Relaxed structures: Hf3S4Te2

In Hf3S4Te2, every Hf atom was replaced by Ti, Ge, Zr or Sn. Each began in the structure of Hf3S4Te2, and the atoms and the lattice relaxed within its symmetry.

Hf3S4Te2 (P-3m1), relaxed in LDA (VASP):
{"group": "P-3m1", "cell": {"a": 3.623, "c": 18.189}, "sites": [["Hf", "1b", 0, 0, 0.5], ["Hf", "2c", 0, 0, 0.1515], ["S", "2d", "1/3", "2/3", 0.5783], ["S", "2d", "1/3", "2/3", 0.9224], ["Te", "2d", "1/3", "2/3", 0.2583]]}

Hf3S4Te2 (P-3m1), relaxed in r2SCAN+rVV10 (our DFT code):
{"group": "P-3m1", "cell": {"a": 3.731, "c": 18.691}, "sites": [["Hf", "1b", 0, 0, 0.5], ["Hf", "2c", 0, 0, 0.1513], ["S", "2d", "1/3", "2/3", 0.5747], ["S", "2d", "1/3", "2/3", 0.9193], ["Te", "2d", "1/3", "2/3", 0.2531]]}

Ti3S4Te2 (P-3m1), relaxed in rVV10 (our DFT code):
{"group": "P-3m1", "cell": {"a": 3.554, "c": 18.387}, "sites": [["S", "2d", "1/3", "2/3", 0.5754], ["S", "2d", "1/3", "2/3", 0.9204], ["Te", "2d", "1/3", "2/3", 0.2536], ["Ti", "1b", 0, 0, 0.5], ["Ti", "2c", 0, 0, 0.1481]]}

Ti3S4Te2 (P-3m1), relaxed in LDA (VASP):
{"group": "P-3m1", "cell": {"a": 3.426, "c": 17.687}, "sites": [["S", "2d", "1/3", "2/3", 0.5784], ["S", "2d", "1/3", "2/3", 0.9231], ["Te", "2d", "1/3", "2/3", 0.2572], ["Ti", "1b", 0, 0, 0.5], ["Ti", "2c", 0, 0, 0.1493]]}

Ge3S4Te2 (P-3m1), relaxed in LDA (VASP):
{"group": "P-3m1", "cell": {"a": 3.433, "c": 18.305}, "sites": [["Ge", "1b", 0, 0, 0.5], ["Ge", "2c", 0, 0, 0.1452], ["S", "2d", "1/3", "2/3", 0.5764], ["S", "2d", "1/3", "2/3", 0.9287], ["Te", "2d", "1/3", "2/3", 0.2655]]}

Ge3S4Te2 (P-3m1), relaxed in r2SCAN+rVV10 (our DFT code):
{"group": "P-3m1", "cell": {"a": 3.477, "c": 19.081}, "sites": [["Ge", "1b", 0, 0, 0.5], ["Ge", "2c", 0, 0, 0.1474], ["S", "2d", "1/3", "2/3", 0.572], ["S", "2d", "1/3", "2/3", 0.9223], ["Te", "2d", "1/3", "2/3", 0.2581]]}

Zr3S4Te2 (P-3m1), relaxed in LDA (VASP):
{"group": "P-3m1", "cell": {"a": 3.662, "c": 18.099}, "sites": [["S", "2d", "1/3", "2/3", 0.5793], ["S", "2d", "1/3", "2/3", 0.9229], ["Te", "2d", "1/3", "2/3", 0.2601], ["Zr", "1b", 0, 0, 0.5], ["Zr", "2c", 0, 0, 0.1518]]}

Sn3S4Te2 (P-3m1), relaxed in LDA (VASP):
{"group": "P-3m1", "cell": {"a": 3.746, "c": 17.983}, "sites": [["S", "2d", "1/3", "2/3", 0.5806], ["S", "2d", "1/3", "2/3", 0.9306], ["Sn", "1b", 0, 0, 0.5], ["Sn", "2c", 0, 0, 0.1499], ["Te", "2d", "1/3", "2/3", 0.2578]]}

Ge3S4Te2 (P-3m1), held on the lattice of Hf3S4Te2, relaxed in rVV10 (our DFT code):
{"group": "P-3m1", "cell": {"a": 3.769, "c": 18.631}, "sites": [["Ge", "1b", 0, 0, 0.5], ["Ge", "2c", 0, 0, 0.1423], ["S", "2d", "1/3", "2/3", 0.5738], ["S", "2d", "1/3", "2/3", 0.9273], ["Te", "2d", "1/3", "2/3", 0.2676]]}

Ge3S4Te2 (P-3m1), held on the lattice of Hf3S4Te2, relaxed in LDA (VASP):
{"group": "P-3m1", "cell": {"a": 3.623, "c": 18.191}, "sites": [["Ge", "1b", 0, 0, 0.5], ["Ge", "2c", 0, 0, 0.1448], ["S", "2d", "1/3", "2/3", 0.5738], ["S", "2d", "1/3", "2/3", 0.9273], ["Te", "2d", "1/3", "2/3", 0.252]]}

Ge3S4Te2 (P-3m1), held on the lattice of Hf3S4Te2, relaxed in r2SCAN+rVV10 (our DFT code):
{"group": "P-3m1", "cell": {"a": 3.731, "c": 18.692}, "sites": [["Ge", "1b", 0, 0, 0.5], ["Ge", "2c", 0, 0, 0.1496], ["S", "2d", "1/3", "2/3", 0.57], ["S", "2d", "1/3", "2/3", 0.9198], ["Te", "2d", "1/3", "2/3", 0.2473]]}
